Relaxed structures: Fe13Co2

In Fe13Co2, every Fe atom was replaced by Mn, Ni or Cu. Each began in the structure of Fe13Co2, and the atoms and the lattice relaxed within its symmetry.

Fe13Co2 (C2/m), spin-polarized, relaxed in PBEsol:
{"group": "C2/m", "cell": {"a": 11.877, "b": 3.953, "c": 7.279, "beta": 105.76}, "sites": [["Co", "4i", 0.2001, 0, 0.1998], ["Fe", "2a", 0, 0, 0], ["Fe", "4i", 0.033, 0.5, 0.2002], ["Fe", "4i", 0.0668, 0, 0.3992], ["Fe", "4i", 0.1005, 0.5, 0.6009], ["Fe", "4i", 0.1331, 0, 0.7992], ["Fe", "4i", 0.1668, 0.5, 0.9999], ["Fe", "4i", 0.233, 0.5, 0.3984]]}

Ni13Co2 (C2/m), spin-polarized, relaxed in PBEsol:
{"group": "C2/m", "cell": {"a": 10.39, "b": 3.461, "c": 8.836, "beta": 101.3}, "sites": [["Co", "4i", 0.2006, 0, 0.1999], ["Ni", "2a", 0, 0, 0], ["Ni", "4i", 0.0346, 0.5, 0.2001], ["Ni", "4i", 0.0672, 0, 0.3992], ["Ni", "4i", 0.1006, 0.5, 0.6001], ["Ni", "4i", 0.1345, 0, 0.7991], ["Ni", "4i", 0.1669, 0.5, 0.0004], ["Ni", "4i", 0.233, 0.5, 0.3983]]}

Cu13Co2 (C2/m), spin-polarized, relaxed in PBEsol:
{"group": "C2/m", "cell": {"a": 10.697, "b": 3.554, "c": 9.002, "beta": 101.41}, "sites": [["Co", "4i", 0.2, 0, 0.1986], ["Cu", "2a", 0, 0, 0], ["Cu", "4i", 0.0344, 0.5, 0.1995], ["Cu", "4i", 0.0674, 0, 0.3988], ["Cu", "4i", 0.1008, 0.5, 0.6007], ["Cu", "4i", 0.1341, 0, 0.8003], ["Cu", "4i", 0.1674, 0.5, 0.0001], ["Cu", "4i", 0.2332, 0.5, 0.3982]]}

Ni13Co2 (C2/m), held on the lattice of Fe13Co2, spin-polarized, relaxed in r2SCAN:
{"group": "C2/m", "cell": {"a": 12.088, "b": 4.035, "c": 7.405, "beta": 105.94}, "sites": [["Co", "4i", 0.1999, 0, 0.2003], ["Ni", "2a", 0, 0, 0], ["Ni", "4i", 0.0316, 0.5, 0.1994], ["Ni", "4i", 0.0677, 0, 0.401], ["Ni", "4i", 0.1002, 0.5, 0.5997], ["Ni", "4i", 0.1313, 0, 0.7972], ["Ni", "4i", 0.1676, 0.5, 0.0005], ["Ni", "4i", 0.2321, 0.5, 0.3978]]}

Ni13Co2 (C2/m), held on the lattice of Fe13Co2, spin-polarized, relaxed in PBEsol:
{"group": "C2/m", "cell": {"a": 11.876, "b": 3.953, "c": 7.279, "beta": 105.76}, "sites": [["Co", "4i", 0.2006, 0, 0.2004], ["Ni", "2a", 0, 0, 0], ["Ni", "4i", 0.035, 0.5, 0.2009], ["Ni", "4i", 0.0656, 0, 0.3981], ["Ni", "4i", 0.0996, 0.5, 0.601], ["Ni", "4i", 0.1353, 0, 0.7999], ["Ni", "4i", 0.1652, 0.5, 0.9977], ["Ni", "4i", 0.2336, 0.5, 0.4015]]}
